CsLiSnS2 (C2/m)

This crystal was derived from KLiSnS2 (C2/m) by replacing K by Cs.

How was it computed?
The geometry is from r2SCAN (our DFT code, 500 eV cutoff) under symmetry constraints. Single-point runs followed with the hybrid HSE06 (our DFT code). Values from PBEsol (our DFT code) follow a separate relaxation.

Computing times, on virtual CPUs of a shared AMD EPYC server
Method | k-points | One run
r2SCAN (our DFT code) | 6×6×3 | 63 s on 1 CPU
PBEsol (our DFT code) | 6×6×3 | 35 s on 1 CPU
r2SCAN+D3(BJ)-ATM (our DFT code) | 6×6×3 | 33 s on 1 CPU
HSE06 (our DFT code) | 4×4×2 | 38 s on 2 CPUs
DD-PBE0 (VASP) | 4×4×2 | not given
One run is the wall time to compute the 10-atom cell from scratch, at fixed geometry with those k-points, plus any analysis of its bands, orbitals and charges, which differs between methods. One run of DD-PBE0 (VASP) leaves out the run for its permittivity.

The cell's proportions changed by 34% as it relaxed. The formation energy's elemental references include the S8 molecule.

What does the calculation predict?
Band gap (eV): r2SCAN gives 1.73, HSE06 gives 2.07, PBEsol gives 1.46
Formation energy (eV/atom): r2SCAN gives −1.138, PBEsol gives −1.006
Volume per atom (Å³): r2SCAN gives 28.95, PBEsol gives 27.84
Mean static permittivity: r2SCAN gives 10.0, PBEsol gives 11.0
Bulk modulus (GPa): PBEsol gives 16
Harmonic-mean electron mass (m_e): r2SCAN gives 0.460, PBEsol gives 0.474

In r2SCAN the gap is indirect; the valence edge is mainly S p and Sn s.

What is known of its stability?
At 0 K, r2SCAN finds no imaginary vibration at the zone centre.

Where are the atoms?
The crystal is monoclinic (C2/m). Its primitive cell in POSCAR format:
CsLiSnS2
1.0
0 -4.0124 0
-7.4805 2.0062 1.1731
2.5131 0 -10.0401
Li S Cs Sn
2 4 2 2
Direct
0.7972 0.5944 0.0943
0.2028 0.4056 0.9057
0.8279 0.6557 0.3482
0.1721 0.3443 0.6518
0.6262 0.2523 0.9379
0.3738 0.7477 0.0621
0.8861 0.7721 0.784
0.1139 0.2279 0.216
0.5678 0.1356 0.6693
0.4322 0.8644 0.3307

Cs has 4 S at 3.57 to 3.60 Å; Sn has 3 S at 2.57 to 2.60 Å.